Monoclinic Cs2Tl2MnO4 from first principles

The starting structure is that of Cs2Li2TiO4 (P-1), with Ti replaced by Mn, and Li replaced by Tl.

VASP relaxed the atoms and the lattice in PBE+U, with PBE PAW potentials (O, Mn_pv, Cs_sv, Tl_d), a 520 eV cutoff, Gaussian smearing of 0.05 eV, U = 3.9 eV on Mn d and 4×4×2 k-points along the computed cell's own vectors. r2SCAN was run once at that geometry, with no U, from the same starting spins. The spins are collinear and spin–orbit coupling is left out, so no moment has an orbital part. An atom's moment is the part within a sphere round it, so the atoms' moments needn't add up to the cell's. In a test, such moments on V to Ni lay typically 0.2 to 0.4 μB from measured ordered moments. In a test, a search of spin orders like the one below ended with antiparallel spins for three in four known antiferromagnets, and with parallel ones for seven in eight ferromagnets.

Computing times, on virtual CPUs of a shared server
Method | k-points | Work | Runs | Total CPU time
PBE+U (VASP) | 4×4×2 | 1 cell of 18 atoms, relaxed | 12 | 5.5 h
r2SCAN (VASP) | 4×4×2 | 1 cell of 18 atoms, fixed geometry | 1 | 70 min
A total includes any relaxation, mostly from another method's geometry, and further runs for band edges, spin states, other properties or references, whose cells and meshes can differ.

The atoms moved far, or the cell changed much in shape, as it relaxed. So its bonds may not be those of the starting structure. The PBE+U formation energy is against the pure elements, each relaxed by the same method but with no U on Mn. It includes the fitted corrections of Wang et al. (2021) that the Materials Project uses: −0.687 eV for each O and −1.668 eV for each Mn. In a test on known compounds, such values lay typically 0.05 eV per atom from measured enthalpies, and over 0.18 in one case of ten. It doesn't show whether the crystal is stable against other compounds.

The crystal is monoclinic (P21/m). Its 18-atom cell in POSCAR format:
Cs2Tl2MnO4
1.0
6.1777 -0.1776 0.3512
0.1933 6.1843 -0.2728
3.2261 0.3961 11.2645
O Mn Cs Tl
8 2 4 4
Direct
0.0663 0.4715 0.7319
0.9337 0.5285 0.2681
0.9337 0.9715 0.2681
0.0663 0.0285 0.7319
0.2604 0.75 0.0528
0.7396 0.25 0.9472
0.4068 0.75 0.2494
0.5932 0.25 0.7506
0.1418 0.75 0.2121
0.8582 0.25 0.7879
0.4238 0.75 0.7901
0.5762 0.25 0.2099
0.7782 0.75 0.0047
0.2218 0.25 0.9953
0.9706 0.25 0.4095
0.0294 0.75 0.5905
0.606 0.75 0.3936
0.394 0.25 0.6064

Spin moments in μB, in the same order of atoms:
PBE+U: −0.04 −0.04 −0.04 −0.04 −0.04 −0.04 −0.01 −0.01 2.98 2.98 0.00 0.00 0.00 0.00 0.00 0.00 0.01 0.01
r2SCAN: 0.01 0.01 0.00 0.00 0.03 0.03 0.05 0.05 2.70 2.70 0.00 0.00 0.00 0.00 0.01 0.01 0.01 0.01

Net spin moment of the 18-atom cell: PBE+U gives 6.00 μB, r2SCAN gives 6.01 μB
Formation energy: PBE+U gives −1.418 eV/atom
Volume: PBE+U gives 23.59 Å³ per atom

In PBE+U the state given has parallel spins, and a gap at the computed k-points. Its spins started with sizes of 5 μB on Mn. The crystal was first relaxed from a start with parallel spins, and one other pattern of signs was then tried at that geometry. The first state is the one given. The other had antiparallel spins that cancel, and lay within 1 meV per atom of Mn of it, above or below. So small a difference leaves the true order open. The relaxation kept the symmetry of the atoms and their starting spins. Any distortions of under 0.02 Å were then averaged out. The crystal started in the space group P-1 and ended in P21/m.